Crystal record: CdScSe2 (P4/mmm)

This crystal was modelled from MgScSe2 (P4/mmm) by replacing Mg by Cd.

We optimised the atoms and lattice with plane-wave PBEsol in our DFT code, keeping the symmetry. For comparison we relaxed it with the machine-learned potential PET-OMat-S.

Computing times, on virtual CPUs of a shared AMD EPYC server
Method | k-points | One run
PBEsol (our DFT code) | 10×10×7 | 24 s on 1 CPU
r2SCAN (our DFT code) | 10×10×7 | 26 s on 1 CPU
MS1 (VASP) | 10×10×7 | not given
HSE06 (our DFT code) | 8×8×6 | 93 s on 4 CPUs
HISS (our DFT code) | 8×8×6 | 87 s on 4 CPUs
RPA@r2SCAN (VASP) | n/a | not given
PET-OMat-S | n/a | under 1 s on 1 CPU
One run is the wall time to compute the 4-atom cell from scratch, at fixed geometry with those k-points, plus any analysis of its bands, orbitals and charges, which differs between methods. The RPA's time for a cell covers about twenty starts of its program, on the primitive cell and several k-meshes, which count as one run.

The plasma energy is the unscreened one, from the bands' slopes on the Fermi surface, which was sampled on a fine grid of its own, and not on the k-mesh. It is not the plasmon's energy, which is shifted by transitions between bands. Among metals that have been measured, Drude fits to optical data mostly come within 10% of such values for simple and noble metals. They are up to about 40% lower for transition metals and their compounds, and lower still for strongly correlated ones. The mean over directions is a root mean square. The product ρλ of resistivity and mean free path follows from the Fermi surface alone, which was sampled on a fine grid of its own, and not on the k-mesh. It assumes one mean free path λ for all electrons, and gives neither ρ nor λ by itself. The smaller it is, the less resistivity a thin film's or wire's surfaces add. As a guide to real films it is rough: among metals that have been measured, fits to resistivity against thickness match it for some, and are larger for most, at times tenfold. The mean over directions is a harmonic one.

The crystal is tetragonal (P4/mmm). Its primitive cell in JSON:
{"lattice_angstrom": [[3.9038, 0.0, 0.0], [0.0, 3.9038, 0.0], [0.0, 0.0, 5.6492]], "species": ["Cd", "Sc", "Se", "Se"], "fractional": [[0.0, 0.0, 0.0], [0.5, 0.5, 0.5], [0.0, 0.0, 0.5], [0.5, 0.5, 0.0]]}

Property | PBEsol | PET-OMat-S
Formation energy (eV/atom) | −1.034 | −0.995
Volume per atom (Å³) | 21.52 | 22.73
Drude plasma energy (mean over directions), in eV | 4.59 | n/a
Resistivity times mean free path, ρλ (mean over directions), in 10⁻¹⁶ Ω m² | 14.8 | n/a

It has no band gap in PBEsol, and the states at the Fermi level are mainly Sc d. It has none in HSE06 or HISS either.

At 0 K, PBEsol finds an imaginary vibration in a supercell of 128 atoms, which may only come from too few k-points, though PBEsol in the program Quantum ESPRESSO finds no imaginary vibration at the zone centre. The RPA's numerical error is about 5 meV per atom in a crystal with a clear gap and 15 in one without, or at times three times that, so it doesn't resolve smaller differences. In RPA@r2SCAN (VASP), at the PBEsol geometry and so with some strain energy, this crystal's formation energy from the elements is −1.157 eV/atom.